Relaxed structures: Ta2W2Se5Te3

Biaxial strain was applied to Ta2W2Se5Te3 in the (0001) plane. Positive strain is tensile. The atoms and the rest of the lattice relaxed, so that the only stress is the imposed one.

Ta2W2Se5Te3 (P3m1), +1.5% biaxial strain in the (0001) plane, relaxed in rev-vdW-DF2 (VASP):
{"group": "P3m1", "cell": {"a": 3.513, "c": 26.521}, "sites": [["Se", "1a", 0, 0, 0.4447], ["Se", "1a", 0, 0, 0.9362], ["Se", "1b", "1/3", "2/3", 0.1879], ["Se", "1b", "1/3", "2/3", 0.5601], ["Se", "1b", "1/3", "2/3", 0.6853], ["Ta", "1a", 0, 0, 0.6226], ["Ta", "1b", "1/3", "2/3", 0.3838], ["Te", "1a", 0, 0, 0.3109], ["Te", "1a", 0, 0, 0.8064], ["Te", "1b", "1/3", "2/3", 0.0582], ["W", "1a", 0, 0, 0.1278], ["W", "1b", "1/3", "2/3", 0.8761]]}

Ta2W2Se5Te3 (P3m1), +3% biaxial strain in the (0001) plane, relaxed in rev-vdW-DF2 (VASP):
{"group": "P3m1", "cell": {"a": 3.565, "c": 26.335}, "sites": [["Se", "1a", 0, 0, 0.4442], ["Se", "1a", 0, 0, 0.9361], ["Se", "1b", "1/3", "2/3", 0.1878], ["Se", "1b", "1/3", "2/3", 0.5602], ["Se", "1b", "1/3", "2/3", 0.685], ["Ta", "1a", 0, 0, 0.6225], ["Ta", "1b", "1/3", "2/3", 0.3837], ["Te", "1a", 0, 0, 0.311], ["Te", "1a", 0, 0, 0.8068], ["Te", "1b", "1/3", "2/3", 0.0585], ["W", "1a", 0, 0, 0.1279], ["W", "1b", "1/3", "2/3", 0.8763]]}

Ta2W2Se5Te3 (P3m1), +4.5% biaxial strain in the (0001) plane, relaxed in rev-vdW-DF2 (VASP):
{"group": "P3m1", "cell": {"a": 3.616, "c": 26.143}, "sites": [["Se", "1a", 0, 0, 0.4438], ["Se", "1a", 0, 0, 0.936], ["Se", "1b", "1/3", "2/3", 0.1876], ["Se", "1b", "1/3", "2/3", 0.5603], ["Se", "1b", "1/3", "2/3", 0.6847], ["Ta", "1a", 0, 0, 0.6223], ["Ta", "1b", "1/3", "2/3", 0.3837], ["Te", "1a", 0, 0, 0.3111], ["Te", "1a", 0, 0, 0.8071], ["Te", "1b", "1/3", "2/3", 0.0588], ["W", "1a", 0, 0, 0.128], ["W", "1b", "1/3", "2/3", 0.8765]]}

Ta2W2Se5Te3 (P3m1), +4.5% biaxial strain in the (0001) plane, other dimensions held, relaxed in rev-vdW-DF2 (VASP):
{"group": "P3m1", "cell": {"a": 3.616, "c": 26.686}, "sites": [["Se", "1a", 0, 0, 0.4429], ["Se", "1a", 0, 0, 0.9346], ["Se", "1b", "1/3", "2/3", 0.1864], ["Se", "1b", "1/3", "2/3", 0.5615], ["Se", "1b", "1/3", "2/3", 0.6837], ["Ta", "1a", 0, 0, 0.6224], ["Ta", "1b", "1/3", "2/3", 0.3839], ["Te", "1a", 0, 0, 0.3126], ["Te", "1a", 0, 0, 0.8081], ["Te", "1b", "1/3", "2/3", 0.06], ["W", "1a", 0, 0, 0.1278], ["W", "1b", "1/3", "2/3", 0.8761]]}
